Relaxed structures: HfZr3MoC5

In HfZr3MoC5, one C atom in 15 (site 3 of 5) was replaced by B, O or F. All runs used one cell of 30 atoms, in which the atoms and the lattice relaxed.

HfZr3MoC5 (R3m), relaxed in r2SCAN:
{"group": "R3m", "cell": {"a": 3.267, "c": 39.977}, "sites": [["C", "3a", 0, 0, 0.1967], ["C", "3a", 0, 0, 0.4016], ["C", "3a", 0, 0, 0.5988], ["C", "3a", 0, 0, 0.8036], ["C", "3a", 0, 0, 0.9992], ["Hf", "3a", 0, 0, 0.2991], ["Mo", "3a", 0, 0, 0.5001], ["Zr", "3a", 0, 0, 0.1024], ["Zr", "3a", 0, 0, 0.7003], ["Zr", "3a", 0, 0, 0.8978]]}

HfZr3MoC5 (R3m), relaxed in PBEsol:
{"group": "R3m", "cell": {"a": 3.241, "c": 39.671}, "sites": [["C", "3a", 0, 0, 0.1966], ["C", "3a", 0, 0, 0.4016], ["C", "3a", 0, 0, 0.5988], ["C", "3a", 0, 0, 0.8038], ["C", "3a", 0, 0, 0.9993], ["Hf", "3a", 0, 0, 0.2991], ["Mo", "3a", 0, 0, 0.5002], ["Zr", "3a", 0, 0, 0.1025], ["Zr", "3a", 0, 0, 0.7004], ["Zr", "3a", 0, 0, 0.8978]]}

HfZr3MoC5 (R3m), relaxed in HSE06:
{"group": "R3m", "cell": {"a": 3.253, "c": 39.779}, "sites": [["C", "3a", 0, 0, 0.1965], ["C", "3a", 0, 0, 0.4017], ["C", "3a", 0, 0, 0.5985], ["C", "3a", 0, 0, 0.8038], ["C", "3a", 0, 0, 0.9995], ["Hf", "3a", 0, 0, 0.2991], ["Mo", "3a", 0, 0, 0.5001], ["Zr", "3a", 0, 0, 0.1027], ["Zr", "3a", 0, 0, 0.7006], ["Zr", "3a", 0, 0, 0.8975]]}

B substituting for C (site 3 of 5) in HfZr3MoC5 (R3m), 1 in 15, relaxed in r2SCAN:
30
Lattice="0.0031 -5.6705 -0.0014 -4.9154 2.8379 0.0029 1.6444 -0.9494 -13.3703" pbc="T T T"
C 0.007 -3.78 -13.315
C -1.635 -0.949 -13.314
C -3.268 1.887 -13.319
Hf -1.627 -2.839 -11.998
Hf -3.267 -0.004 -11.997
Hf 0.004 -0.002 -12.006
C -3.271 -1.893 -10.636
C 0.007 -1.891 -10.637
C -1.631 0.942 -10.639
Zr 0.011 -3.787 -9.267
Zr -1.627 -0.949 -9.265
Zr -3.275 1.891 -9.318
C -1.645 -2.86 -7.904
C -3.258 0.022 -7.903
C 0.012 -0.007 -7.892
Mo -3.25 -1.948 -6.685
Mo 0.065 -1.883 -6.687
Mo -1.738 1.003 -6.713
C 0.012 -3.77 -5.511
C -1.642 -0.958 -5.51
C -3.273 1.89 -5.472
Zr -1.635 -2.802 -4.118
Zr -3.303 -0.015 -4.117
Zr 0.022 -0.013 -4.143
C -3.274 -1.888 -2.734
C 0.001 -1.891 -2.736
B -1.639 0.946 -2.727
Zr 0.031 -3.766 -1.34
Zr -1.635 -0.977 -1.339
Zr -3.304 1.908 -1.337

B substituting for C (site 3 of 5) in HfZr3MoC5 (R3m), 1 in 15, relaxed in PBEsol:
30
Lattice="0.0006 -5.6241 -0.0004 -4.8716 2.8126 0.0009 1.6257 -0.9386 -13.2574" pbc="T T T"
C 0.002 -3.748 -13.212
C -1.624 -0.94 -13.212
C -3.244 1.873 -13.21
Hf -1.622 -2.814 -11.891
Hf -3.245 0 -11.891
Hf 0.001 -0.001 -11.901
C -3.247 -1.876 -10.547
C 0.002 -1.874 -10.548
C -1.62 0.935 -10.549
Zr 0.003 -3.75 -9.204
Zr -1.622 -0.939 -9.204
Zr -3.247 1.875 -9.192
C -1.619 -2.821 -7.817
C -3.238 0.001 -7.817
C -0.007 0.004 -7.837
Mo -3.273 -1.875 -6.637
Mo -0.012 -1.852 -6.637
Mo -1.579 0.911 -6.649
C 0.002 -3.751 -5.455
C -1.622 -0.938 -5.455
C -3.253 1.878 -5.465
Zr -1.624 -2.778 -4.104
Zr -3.278 -0.016 -4.104
Zr 0.031 -0.018 -4.086
C -3.247 -1.874 -2.716
C 0 -1.875 -2.716
B -1.625 0.938 -2.709
Zr 0.03 -3.731 -1.324
Zr -1.625 -0.972 -1.324
Zr -3.279 1.893 -1.324

B substituting for C (site 3 of 5) in HfZr3MoC5 (R3m), 1 in 15, relaxed in HSE06:
30
Lattice="0.0059 -5.6446 -0.003 -4.8971 2.8274 0.0061 1.6448 -0.9496 -13.315" pbc="T T T"
C 0.014 -3.765 -13.268
C -1.623 -0.947 -13.265
C -3.25 1.877 -13.272
Hf -1.613 -2.828 -11.951
Hf 0.009 -0.005 -11.958
Hf -3.249 -0.007 -11.948
C -3.251 -1.886 -10.577
C 0.013 -1.886 -10.58
C -1.619 0.935 -10.581
Zr -3.259 1.881 -9.285
Zr 0.018 -3.775 -9.216
Zr -1.613 -0.946 -9.213
C -1.638 -2.852 -7.869
C -3.24 0.028 -7.866
C 0.026 -0.015 -7.847
Mo -3.205 -1.958 -6.652
Mo 0.099 -1.89 -6.655
Mo -1.76 1.016 -6.675
C 0.012 -3.746 -5.495
C -1.641 -0.955 -5.492
C -3.254 1.879 -5.435
Zr -1.63 -2.787 -4.1
Zr -3.293 -0.013 -4.097
Zr 0.021 -0.012 -4.142
C -3.26 -1.877 -2.727
C 0.001 -1.883 -2.73
B -1.634 0.943 -2.716
Zr 0.032 -3.749 -1.345
Zr -1.629 -0.97 -1.342
Zr -3.294 1.902 -1.337

O substituting for C (site 3 of 5) in HfZr3MoC5 (R3m), 1 in 15, relaxed in r2SCAN:
30
Lattice="0.0001 -5.6621 0 -4.9037 2.8311 0 1.6345 -0.9437 -13.2543" pbc="T T T"
Hf -1.634 -2.83 -11.878
Hf -3.27 -0.001 -11.878
Hf 0.001 -0.001 -11.899
C -3.267 -1.886 -10.562
C 0 -1.89 -10.562
C -1.637 0.945 -10.557
Zr -0.002 -3.777 -9.184
Zr -1.634 -0.94 -9.184
Zr -3.268 1.887 -9.183
C -1.635 -2.822 -7.811
C -3.277 -0.004 -7.811
C 0.007 -0.004 -7.816
Mo -3.273 -1.887 -6.636
Mo -0.002 -1.884 -6.636
Mo -1.63 0.941 -6.585
C 0 -3.775 -5.425
C -1.634 -0.943 -5.425
C -3.269 1.888 -5.426
Zr -1.635 -2.79 -4.126
Zr -3.305 -0.02 -4.126
Zr 0.036 -0.021 -4.124
C -3.269 -1.887 -2.712
C 0 -1.887 -2.712
O -1.634 0.943 -2.732
Zr 0.034 -3.755 -1.316
Zr -1.635 -0.983 -1.316
Zr -3.303 1.907 -1.314
C -1.635 -2.827 0
C -3.273 -0.002 0
C -4.9 2.829 0.001

O substituting for C (site 3 of 5) in HfZr3MoC5 (R3m), 1 in 15, relaxed in PBEsol:
30
Lattice="0.0002 -5.6153 0 -4.8632 2.8078 0.0001 1.6212 -0.936 -13.1556" pbc="T T T"
C 0 -3.739 -13.154
C -1.625 -0.938 -13.154
C -3.238 1.869 -13.153
Hf -1.621 -2.807 -11.794
Hf -3.242 0 -11.794
Hf 0.001 -0.001 -11.811
C -3.24 -1.87 -10.478
C 0 -1.875 -10.478
C -1.623 0.937 -10.474
Zr -0.001 -3.746 -9.117
Zr -1.62 -0.934 -9.117
Zr -3.241 1.871 -9.116
C 0.004 -0.002 -7.753
C -1.621 -2.803 -7.75
C -3.246 -0.002 -7.75
Mo -3.243 -1.871 -6.58
Mo -0.001 -1.871 -6.58
Mo -1.621 0.936 -6.542
C 0.002 -3.742 -5.393
C -1.621 -0.938 -5.393
C -3.243 1.873 -5.393
Zr -1.621 -2.774 -4.088
Zr -3.271 -0.017 -4.088
Zr 0.029 -0.017 -4.088
C -3.242 -1.872 -2.693
C 0 -1.872 -2.693
O -1.621 0.936 -2.712
Zr 0.028 -3.727 -1.311
Zr -1.621 -0.969 -1.311
Zr -3.27 1.888 -1.309

O substituting for C (site 3 of 5) in HfZr3MoC5 (R3m), 1 in 15, relaxed in HSE06:
30
Lattice="0.0001 -5.6366 0 -4.8816 2.8184 0 1.6272 -0.9395 -13.1946" pbc="T T T"
Hf -1.627 -2.818 -11.821
Hf -3.255 0 -11.821
Hf 0.001 -0.001 -11.843
C -3.252 -1.877 -10.501
C 0 -1.881 -10.501
C -1.629 0.941 -10.497
Zr -0.002 -3.76 -9.133
Zr -1.626 -0.937 -9.133
Zr -3.253 1.878 -9.132
C -1.627 -2.811 -7.767
C -3.261 -0.003 -7.767
C 0.005 -0.003 -7.771
Mo -3.258 -1.879 -6.6
Mo -0.001 -1.875 -6.6
Mo -1.621 0.936 -6.557
C 0 -3.758 -5.409
C -1.627 -0.939 -5.409
C -3.255 1.879 -5.409
Zr -1.628 -2.779 -4.115
Zr -3.289 -0.019 -4.115
Zr 0.034 -0.02 -4.112
C -3.254 -1.879 -2.705
C 0 -1.879 -2.705
O -1.626 0.939 -2.729
Zr 0.035 -3.737 -1.316
Zr -1.627 -0.98 -1.316
Zr -3.289 1.899 -1.314
C -1.627 -2.815 -0.01
C -3.258 -0.002 -0.01
C -4.878 2.816 -0.009

F substituting for C (site 3 of 5) in HfZr3MoC5 (R3m), 1 in 15, relaxed in r2SCAN:
30
Lattice="-0.0004 -5.6886 0.0003 -4.9258 2.8439 -0.0005 1.6409 -0.9474 -13.2841" pbc="T T T"
C -0.002 -3.795 -13.274
C -1.64 -0.946 -13.274
C 1.638 -0.946 -13.274
Hf -1.643 -2.84 -11.878
Hf -3.288 -0.001 -11.878
Hf 0.001 -0.001 -11.931
C -3.28 -1.893 -10.581
C -0.001 -1.901 -10.581
C -1.648 0.951 -10.569
Zr -0.01 -3.799 -9.207
Zr -1.641 -0.936 -9.207
Zr -3.28 1.893 -9.209
C -1.643 -2.811 -7.83
C -3.313 -0.016 -7.83
C 0.026 -0.015 -7.838
Mo -3.288 -1.898 -6.705
Mo 0 -1.892 -6.705
Mo -1.638 0.946 -6.551
C -0.029 -3.809 -5.433
C -1.642 -0.915 -5.433
C -3.256 1.88 -5.434
Zr -1.642 -2.708 -4.194
Zr -3.402 -0.068 -4.194
Zr 0.118 -0.068 -4.19
C -3.284 -1.896 -2.71
C 0 -1.896 -2.709
F -1.641 0.948 -2.747
Zr 0.102 -3.733 -1.276
Zr -1.642 -1.066 -1.277
Zr -3.386 1.955 -1.273

F substituting for C (site 3 of 5) in HfZr3MoC5 (R3m), 1 in 15, relaxed in PBEsol:
30
Lattice="-0.0004 -5.6404 0.0003 -4.8842 2.8199 -0.0005 1.627 -0.9393 -13.1856" pbc="T T T"
C -0.002 -3.762 -13.174
C -1.627 -0.938 -13.174
C 1.625 -0.938 -13.173
Hf -1.629 -2.817 -11.794
Hf -3.259 -0.001 -11.794
Hf 0.001 0 -11.839
C -3.253 -1.877 -10.497
C -0.001 -1.884 -10.497
C -1.633 0.943 -10.488
Zr -0.008 -3.765 -9.138
Zr -1.628 -0.931 -9.138
Zr -3.253 1.878 -9.14
C -1.629 -2.798 -7.769
C -3.276 -0.01 -7.77
C 0.017 -0.01 -7.778
Mo -3.261 -1.885 -6.641
Mo 0.001 -1.874 -6.641
Mo -1.623 0.937 -6.521
C -0.021 -3.773 -5.405
C -1.628 -0.916 -5.405
C -3.237 1.869 -5.405
Zr -1.629 -2.698 -4.156
Zr -3.362 -0.061 -4.157
Zr 0.106 -0.061 -4.152
C -3.256 -1.88 -2.693
C 0 -1.88 -2.693
F -1.628 0.94 -2.725
Zr 0.093 -3.706 -1.27
Zr -1.628 -1.048 -1.27
Zr -3.349 1.934 -1.268

F substituting for C (site 3 of 5) in HfZr3MoC5 (R3m), 1 in 15, relaxed in HSE06:
30
Lattice="-0.0005 -5.663 0.0003 -4.9036 2.8311 -0.0005 1.6335 -0.9431 -13.2281" pbc="T T T"
C 1.629 -0.941 -13.227
Hf 0.001 -0.001 -11.877
Hf -1.636 -2.828 -11.826
Hf -3.273 -0.001 -11.826
C -3.266 -1.885 -10.523
C -0.001 -1.892 -10.523
C -1.64 0.947 -10.511
Zr -0.009 -3.781 -9.158
Zr -1.634 -0.933 -9.159
Zr -3.265 1.885 -9.16
C -1.636 -2.798 -7.789
C -3.299 -0.017 -7.789
C 0.026 -0.015 -7.797
Mo -3.273 -1.889 -6.667
Mo -0.001 -1.884 -6.667
Mo -1.63 0.941 -6.53
C -0.026 -3.791 -5.419
C -1.634 -0.914 -5.419
C -3.244 1.873 -5.419
Zr -1.635 -2.7 -4.186
Zr -3.383 -0.066 -4.186
Zr 0.115 -0.066 -4.182
C -3.269 -1.888 -2.703
C 0 -1.888 -2.703
F -1.634 0.943 -2.745
Zr 0.103 -3.715 -1.276
Zr -1.635 -1.063 -1.276
Zr -3.372 1.947 -1.273
C -1.635 -2.837 0.001
C -3.265 0.002 0.001
